Crystal record: WTiGeSi3 (P4/mmm)

WTiGeSi3 was built from WMoGeSi3 (P4/mmm; itself made from WMoSi4 by substitution) by replacing Mo by Ti.

Our DFT code relaxed the cell in r2SCAN, with our DFT code's soft PAW datasets, plane waves to 500 eV, Gaussian smearing of 0.1 eV. A copy was also relaxed with the hybrid HSE06 (our DFT code) and PBEsol (our DFT code).

Computing times, on virtual CPUs of a shared AMD EPYC server
Method | k-points | One run
r2SCAN (our DFT code) | 10×10×2 | 61 s on 1 CPU
PBEsol (our DFT code) | 10×10×2 | 26 s on 1 CPU
MS-B86bl (VASP) | 10×10×2 | not given
HSE06 (our DFT code) | 10×10×2 | 2.1 min on 6 CPUs
One run is the wall time to compute the 12-atom cell from scratch, at fixed geometry with those k-points, plus any analysis of its bands, orbitals and charges, which differs between methods.

The resistivity is only the part that phonons cause in a perfect, ordered crystal, by the Boltzmann equation with harmonic phonons and no thermal expansion. In tests, half of 74 compounds measured 1.1 to 2 times r2SCAN's value, or 1.2 to 2.1 times PBEsol's, in part from their defects. A quarter measured more, carbides often several times as much, and a few about a third less than was computed. Spin-orbit coupling is left out, and can matter with W: in tests with Ta, W, Re, Ir and Pt, leaving it out put the resistivity 4 to 36% low. The mean over directions is the inverse of the mean conductivity, and is near a polycrystal's value. HSE06 tends to make a metal's bands too wide and its moments too large, so a GGA is often nearer to measurement.

The crystal is tetragonal (P4/mmm). Its primitive cell in POSCAR format:
WTiGeSi3
1.0
3.2195 0 0
0 3.2195 0
0 0 16.3305
Si Ge Ti W
6 2 2 2
Direct
0.5 0.5 0.8398
0 0 0.0811
0 0 0.9189
0.5 0.5 0.1602
0 0 0.5799
0 0 0.4201
0.5 0.5 0.334
0.5 0.5 0.666
0 0 0.7537
0 0 0.2463
0.5 0.5 0
0.5 0.5 0.5

Formation energy (eV/atom): r2SCAN gives −0.278, HSE06 gives −0.321, PBEsol gives −0.429
Volume per atom (Å³): r2SCAN gives 14.11, HSE06 gives 14.02, PBEsol gives 13.97
Resistivity from phonons at 300 K (mean over directions), in μΩ cm: r2SCAN gives 21.3, PBEsol gives 19.5
Bulk modulus (GPa): PBEsol gives 177

It has no band gap in r2SCAN. It has none in HSE06 either.

At 0 K, r2SCAN finds no imaginary vibration in a supercell of 384 atoms.